Relaxed structures: MgSn5O6

In MgSn5O6, every Mg atom was replaced by Cu, Zn or Cd. Each began in the structure of MgSn5O6, and the atoms and the lattice relaxed within its symmetry.

CdSn5O6 (P4mm), held on the lattice of MgSn5O6, relaxed in PBE+D3(BJ) (VASP):
{"group": "P4mm", "cell": {"a": 3.864, "c": 13.943}, "sites": [["Cd", "1b", 0.5, 0.5, 0.2568], ["O", "2c", 0, 0.5, 0.0031], ["O", "2c", 0, 0.5, 0.3337], ["O", "2c", 0, 0.5, 0.6674], ["Sn", "1a", 0, 0, 0.0835], ["Sn", "1a", 0, 0, 0.4081], ["Sn", "1a", 0, 0, 0.7461], ["Sn", "1b", 0.5, 0.5, 0.5803], ["Sn", "1b", 0.5, 0.5, 0.9168]]}
